Relaxed structures: HfZrSnS6

One point defect at a time was put into HfZrSnS6: Zr vacancy; Sn interstitial; Hf interstitial. The perfect cell has 36 atoms. Its lattice was held, and the atoms relaxed.

A neutral Sn interstitial in HfZrSnS6 (P3m1), 36-atom cell, relaxed in PBE+D3(BJ) (VASP):
{"group": "P3m1", "cell": {"a": 7.264, "c": 17.281}, "sites": [["Hf", "1b", "1/3", "2/3", 0.3386], ["Hf", "3d", 0.3333, 0.1667, 0.3386], ["S", "1a", 0, 0, 0.1066], ["S", "1a", 0, 0, 0.4209], ["S", "1a", 0, 0, 0.7425], ["S", "1c", "2/3", "1/3", 0.2561], ["S", "1c", "2/3", "1/3", 0.5722], ["S", "1c", "2/3", "1/3", 0.9333], ["S", "3d", 0.1629, 0.3258, 0.9347], ["S", "3d", 0.1649, 0.3298, 0.5686], ["S", "3d", 0.1666, 0.3331, 0.2558], ["S", "3d", 0.5001, 0.0001, 0.421], ["S", "3d", 0.5016, 0.0031, 0.7397], ["S", "3d", 0.5018, 0.0036, 0.1094], ["Sn", "1b", "1/3", "2/3", 0.0302], ["Sn", "1b", "1/3", "2/3", 0.8368], ["Sn", "3d", 0.338, 0.169, 0.0231], ["Zr", "1b", "1/3", "2/3", 0.6453], ["Zr", "3d", 0.329, 0.1645, 0.6547]]}

A neutral Hf interstitial in HfZrSnS6 (P3m1), 36-atom cell, relaxed in PBE+D3(BJ) (VASP):
{"group": "P3m1", "cell": {"a": 7.264, "c": 17.281}, "sites": [["Hf", "1b", "1/3", "2/3", 0.0323], ["Hf", "1b", "1/3", "2/3", 0.3388], ["Hf", "3d", 0.3336, 0.1668, 0.3389], ["S", "1a", 0, 0, 0.1081], ["S", "1a", 0, 0, 0.421], ["S", "1a", 0, 0, 0.7413], ["S", "1c", "2/3", "1/3", 0.257], ["S", "1c", "2/3", "1/3", 0.5711], ["S", "1c", "2/3", "1/3", 0.9346], ["S", "3d", 0.0001, 0.5001, 0.4212], ["S", "3d", 0.0037, 0.5018, 0.1093], ["S", "3d", 0.1647, 0.3294, 0.5677], ["S", "3d", 0.1664, 0.3328, 0.2564], ["S", "3d", 0.1678, 0.3356, 0.9384], ["S", "3d", 0.5015, 0.003, 0.7383], ["Sn", "1b", "1/3", "2/3", 0.8377], ["Sn", "3d", 0.3372, 0.1686, 0.024], ["Zr", "1b", "1/3", "2/3", 0.6439], ["Zr", "3d", 0.3298, 0.1649, 0.654]]}
